Crystal record: TaNb4VC3 (Cm)

The starting structure is that of Nb2C (P-3m1), with 1/6 of the Nb replaced by Ta and 1/6 of the Nb replaced by V in one ordered arrangement.

Structure relaxed by r2SCAN in our DFT code. Also run on that structure: the hybrid HSE06 (our DFT code). Relaxed separately: PBEsol (our DFT code).

Computing times, on virtual CPUs of a shared Intel Xeon server
Method | k-points | One run
r2SCAN (our DFT code) | 9×6×9 | 93 s on 12 CPUs
r2SCAN (VASP) | 9×6×9 | not given
PBEsol (our DFT code) | 9×6×9 | 2.7 min on 4 CPUs
mBEEF (VASP) | 9×6×9 | not given
revTPSS (VASP) | 9×6×9 | not given
HSE06 (our DFT code) | 9×6×9 | 23 min on 12 CPUs
One run is the wall time to compute the 9-atom cell from scratch, at fixed geometry with those k-points, plus any analysis of its bands, orbitals and charges, which differs between methods.

The formation energy's elemental references include diamond-cubic C. HSE06 tends to make a metal's bands too wide and its moments too large, so a GGA is often nearer to measurement. The density of states is a broadened average over interpolated bands, and can be 20% or more from the value at the Fermi level itself.

The crystal is monoclinic (Cm). Its primitive cell in JSON:
{"lattice_angstrom": [[0.0, 3.1129, 0.0], [-0.0703, 0.0, 4.9106], [7.9707, -1.5564, -0.1145]], "species": ["C", "C", "C", "V", "Nb", "Nb", "Nb", "Nb", "Ta"], "fractional": [[0.9974, 0.9966, 0.9948], [0.6659, 0.0081, 0.3318], [0.3367, 0.0109, 0.6734], [0.8916, 0.2275, 0.7831], [0.5547, 0.2539, 0.1094], [0.4401, 0.7332, 0.8802], [0.2277, 0.262, 0.4554], [0.7766, 0.7548, 0.5532], [0.1093, 0.753, 0.2187]]}

Formation energy (eV/atom): r2SCAN gives −0.606, PBEsol gives −0.543
Volume per atom (Å³): r2SCAN gives 13.54, PBEsol gives 13.26
Density of states at E_F (states/eV per atom): r2SCAN gives 0.38, HSE06 gives 0.27, PBEsol gives 0.42

It has no band gap in r2SCAN, and the states at the Fermi level are mainly Nb d and V d. It has none in HSE06 either.

At 0 K, the machine-learned potential SevenNet-0 finds no imaginary vibration in a supercell of 72 atoms.